Monoclinic Ga5P2As2Sb from first principles

The starting structure is that of GaAs (F-43m), with 2/5 of the As replaced by P and 1/5 of the As replaced by Sb in one ordered arrangement.

Method
The geometry is from PBEsol (VASP, 450 eV cutoff) under symmetry constraints. Single-point runs followed with the hybrid PBE0@PBE (GPAW). Values from the machine-learned potential PET-MAD-S 1.6 follow a separate relaxation.

Computing times, on virtual CPUs of a shared server
Method | k-points | One run
PBEsol (VASP) | 7×7×7 | not given
PBE0@PBE (GPAW) | 4×4×4 | 10 min on 4 CPUs
PET-MAD-S 1.6 | n/a | under 1 s on 1 CPU
One run is the wall time to compute the 10-atom cell from scratch, at fixed geometry with those k-points, plus any analysis of its bands, orbitals and charges, which differs between methods.

The formation energy's elemental references include orthorhombic P.

Properties
Property | Method and value
Band gap (eV) | PBEsol gives 0.49, PBE0@PBE gives 1.94
Formation energy (eV/atom) | PBEsol gives −0.286, PET-MAD-S 1.6 gives −0.404
Volume per atom (Å³) | PBEsol gives 22.61, PET-MAD-S 1.6 gives 22.80
Bulk modulus (GPa) | PET-MAD-S 1.6 gives 65
Harmonic-mean electron mass (m_e) | PBEsol gives 0.048

In PBEsol the gap is direct; the valence edge is mainly Sb p, As p and Ga p.

Stability
At 0 K, PBEsol finds no imaginary vibration at the zone centre.

Structure
The crystal is monoclinic (Cm). Its primitive cell in POSCAR format:
Ga5P2As2Sb
1.0
0 -4.0018 0
-6.6349 2.0009 0.0009
-1.8084 2.0009 -8.5166
P Ga As Sb
2 5 2 1
Direct
0.8017 0.1546 0.4488
0.198 0.3444 0.0517
0.0015 0.0192 0.9838
0.2027 0.5925 0.8128
0.3964 0.2058 0.5869
0.6151 0.8098 0.4203
0.7854 0.3739 0.1969
0.3971 0.956 0.8382
0.6031 0.5448 0.6613
0.999 0.7489 0.2491